Relaxed structures: CdHgSTe

In CdHgSTe, one S atom in 7 was replaced by P or I. All runs used one cell of 28 atoms, in which the atoms and the lattice relaxed.

P substituting for S in CdHgSTe (R3m), 1 in 7, relaxed in PBEsol (GPAW):
{"group": "R3", "cell": {"a": 11.483, "c": 21.599}, "sites": [["Cd", "3a", 0, 0, 0.9341], ["Cd", "9b", 0.0494, 0.8101, 0.6071], ["Cd", "9b", 0.1458, 0.4322, 0.9391], ["Hg", "3a", 0, 0, 0.4218], ["Hg", "9b", 0.045, 0.8218, 0.0852], ["Hg", "9b", 0.1404, 0.4275, 0.4197], ["P", "3a", 0, 0, 0.0489], ["S", "9b", 0.0458, 0.8081, 0.7223], ["S", "9b", 0.1451, 0.4295, 0.0547], ["Te", "3a", 0, 0, 0.5531], ["Te", "9b", 0.0481, 0.8071, 0.2182], ["Te", "9b", 0.1391, 0.426, 0.551]]}

I substituting for S in CdHgSTe (R3m), 1 in 7, relaxed in PBEsol (GPAW) (doubtful):
{"group": "R3", "cell": {"a": 11.78, "c": 21.411}, "sites": [["Cd", "3a", 0, 0, 0.9231], ["Cd", "9b", 0.0443, 0.8089, 0.6037], ["Cd", "9b", 0.1429, 0.4258, 0.9353], ["Hg", "3a", 0, 0, 0.421], ["Hg", "9b", 0.0462, 0.6101, 0.7588], ["Hg", "9b", 0.1343, 0.4286, 0.4201], ["I", "3a", 0, 0, 0.0573], ["S", "9b", 0.0392, 0.8111, 0.721], ["S", "9b", 0.1446, 0.4343, 0.053], ["Te", "3a", 0, 0, 0.5533], ["Te", "9b", 0.0491, 0.8104, 0.2207], ["Te", "9b", 0.1406, 0.4226, 0.5524]]}
